Monoclinic RbNiSe2 from first principles

RbNiSe2 was built from RbFeSe2 (C2/c) by replacing Fe by Ni.

How was it computed?
We optimised the atoms and lattice with plane-wave PBEsol in VASP, keeping the symmetry. We then ran r2SCAN (VASP) and rMGGAC (VASP) on the result.

Computing times, on virtual CPUs of a shared Intel Xeon server
Method | k-points | One run
PBEsol (VASP) | 6×4×3 | not given
r2SCAN (VASP) | 6×4×3 | not given
rMGGAC (VASP) | 6×4×3 | not given
HSE06 (VASP) | 3×3×2 | not given
PBEsol+DMFT (w2dynamics) | 6×6×6 | 11 min on 8 CPUs
One run is the wall time to compute the 16-atom cell from scratch, at fixed geometry with those k-points, plus any analysis of its bands, orbitals and charges, which differs between methods. DMFT's k-points and times are for primitive cells, which can have fewer atoms, and one run covers its bands and all the iterations of its loop.

The properties listed below are for a state with no moment on Ni. rMGGAC is the meta-GGA MGGAC with a revised correlation, which also depends on the kinetic energy density. The density of states is a broadened average over interpolated bands, and can be 20% or more from the value at the Fermi level itself.

What does the calculation predict?
Property | Method and value
Formation energy (eV/atom) | PBEsol gives −0.557
Volume per atom (Å³) | PBEsol gives 25.62
Density of states within 0.4 eV of E_F (states/eV per atom) | PBEsol gives 0.73, r2SCAN gives 0.64, rMGGAC gives 0.64

It has no band gap in PBEsol, and the states at the Fermi level are mainly Ni d and Se p. The machine-learned potential SevenNet-0 has no result, as it relaxes the crystal to another structure. Dynamical mean-field theory (PBEsol+DMFT in w2dynamics; U = 8.5 eV and J = 0.93 eV on Ni d; a static U of 3 eV on Se p) describes the paramagnet at 600 K. Such results depend on U and J, and some true Mott insulators stay metals. The paramagnet is a Fermi liquid. It has a mass enhancement of 1.2 and no large unscreened d moment.

Where are the atoms?
The crystal is monoclinic (C2/c). Its 16-atom cell in POSCAR format:
RbNiSe2
1.0
2.1138 0 -5.3314
-6.9964 0 0.2628
0 11.1541 0
Ni Se Rb
4 8 4
Direct
0.25 0.5 0.996
0.75 0.5 0.004
0.25 0 0.496
0.75 0 0.504
0.4203 0.3166 0.8807
0.5797 0.6834 0.1193
0.0797 0.6834 0.8807
0.9203 0.3166 0.1193
0.4203 0.8166 0.3807
0.5797 0.1834 0.6193
0.0797 0.1834 0.3807
0.9203 0.8166 0.6193
0.25 0.5 0.6306
0.75 0.5 0.3694
0.25 0 0.1306
0.75 0 0.8694